Na2ZnOTe (P4/mmm)

This crystal was built from Na2CdOTe (P4/mmm) by replacing Cd by Zn.

The geometry is from r2SCAN (VASP, 520 eV cutoff) under symmetry constraints. Values from PBEsol (VASP) and vdW-DF2 (VASP) follow a separate relaxation.

Computing times, on virtual CPUs of a shared Intel Xeon server
Method | k-points | One run
r2SCAN (VASP) | 5×5×6 | 1.8 min on 1 CPU
PBEsol (VASP) | 5×5×6 | 17 s on 1 CPU
vdW-DF2 (VASP) | 5×5×6 | 42 s on 1 CPU
r2SCAN+D3(BJ) (VASP) | 5×5×6 | 98 s on 1 CPU
HSE06 (VASP) | 3×3×3 | 85 s on 1 CPU
One run is the wall time to compute the 5-atom cell from scratch, at fixed geometry with those k-points, plus any analysis of its bands, orbitals and charges, which differs between methods.

A machine-learned potential finds that this structure, once disturbed, distorts and gains at least 34 meV per atom. Optical values are for the mean permittivity over polarisations, from direct transitions, broadened by 0.1 eV or more, and lack excitons, local fields and phonons. They have a k-mesh of their own (14×14×16), which can leave them a few per cent off. Free electrons have Gaussian fillings of 0.2 eV here, and an assumed damping of 0.1 eV. In tests on transparent crystals, the index at 589 nm was typically 11% too high in PBEsol and 6% too high in r2SCAN. In tests on known metals, the reflectance of orange or red light was typically 5 points off, but up to 30 in coloured ones such as copper and gold. In tests on known crystals, the index and extinction at 193 nm were typically 0.1 off, and at times 0.6. vdW-DF2 is the second nonlocal van der Waals functional, made for molecules.

{"space_group": "P4/mmm (No. 123)", "abc_angstrom": [4.757, 4.757, 3.97], "angles": [90, 90, 90], "sites": [["O", "1b", 0, 0, 0.5], ["Na", "2e", 0, 0.5, 0.5], ["Zn", "1a", 0, 0, 0], ["Te", "1c", 0.5, 0.5, 0]]}

Na has 2 O at 2.38 and 4 Te at 3.10 Å.

At 0 K, PBEsol finds it unstable, with imaginary vibration at the zone centre (down to 59i cm⁻¹).

Property | r2SCAN | PBEsol | vdW-DF2
Formation energy (eV/atom) | −1.123 | −0.949 | −1.138
Volume per atom (Å³) | 17.96 | 17.97 | 19.84
Reflectance at 589 nm (%) | 21.4 | 24.3 | 23.1
Refractive index at 589 nm | 2.61 | 2.74 | 2.30
Extinction coefficient at 193 nm | 1.64 | 1.50 | 1.48
Bulk modulus (GPa) | n/a | 47 | 37
Shear modulus (GPa) | n/a | 26 | 21
Debye temperature from elasticity (K) | n/a | 299 | 269
Highest TO phonon at Γ (cm⁻¹) | n/a | 451 | 348

It has no band gap in r2SCAN. The hybrid r2SCANh in the program VASP has no result, as it ends with partly filled bands, in which exact exchange at long range can trap a run. The machine-learned potential SevenNet-0 has no result, as it relaxes the crystal to another structure.